Mg3NH3 (Pm-3m)

This crystal was built from Mg3PH3 (Pm-3m; itself made from Mg3NF3 by substitution) by replacing P by N.

VASP relaxed the cell in PBEsol, with PBE PAW potentials (H, N, Mg), a 520 eV cutoff, Gaussian smearing of 0.02 eV. That geometry also served for the hybrid HSE06@PBE (GPAW) and GLLB-SC (GPAW). A copy was also relaxed with the machine-learned potential PET-OMat-S.

The HSE06@PBE k-mesh misses a band edge, which was reached by a step of 0.80 eV along the PBEsol bands.

data_Mg3NH3
_symmetry_space_group_name_H-M 'Pm-3m'
_symmetry_Int_Tables_number 221
_cell_length_a 4.189
_cell_length_b 4.189
_cell_length_c 4.189
_cell_angle_alpha 90
_cell_angle_beta 90
_cell_angle_gamma 90
loop_
_atom_site_label
_atom_site_fract_x
_atom_site_fract_y
_atom_site_fract_z
H1 0 0 0.5
Mg1 0 0.5 0.5
N1 0.5 0.5 0.5

Mg has 4 H at 2.09 and 2 N at 2.09 Å.

At 0 K, PBEsol finds no imaginary vibration at the zone centre.

Property | Method and value
Band gap (eV) | PBEsol gives 3.13, HSE06@PBE gives 4.44, GLLB-SC gives 6.08
Formation energy (eV/atom) | PBEsol gives −0.497, PET-OMat-S gives −0.461
Volume per atom (Å³) | PBEsol gives 10.50, PET-OMat-S gives 10.74
Mean static permittivity | PBEsol gives 12.2
Bulk modulus (GPa) | PBEsol gives 86, PET-OMat-S gives 80
Harmonic-mean electron mass (m_e) | PBEsol gives 0.451, GLLB-SC gives 0.493

In PBEsol the gap is indirect; the valence edge is mainly N p; the conduction edge is mainly Mg d and H p. Local-orbital LDA in the program SIESTA disagrees on the formation energy, giving −0.710 eV/atom.

Computing times, on virtual CPUs of a shared server
Method | k-points | One run
PBEsol (VASP) | 5×5×5 | not given
GLLB-SC (GPAW) | 5×5×5 | 29 s on 2 CPUs
HSE06@PBE (GPAW) | 3×3×3 | 24 s on 2 CPUs
PET-OMat-S | n/a | under 1 s on 1 CPU
One run is the wall time to compute the 7-atom cell from scratch, at fixed geometry with those k-points, plus any analysis of its bands, orbitals and charges, which differs between methods.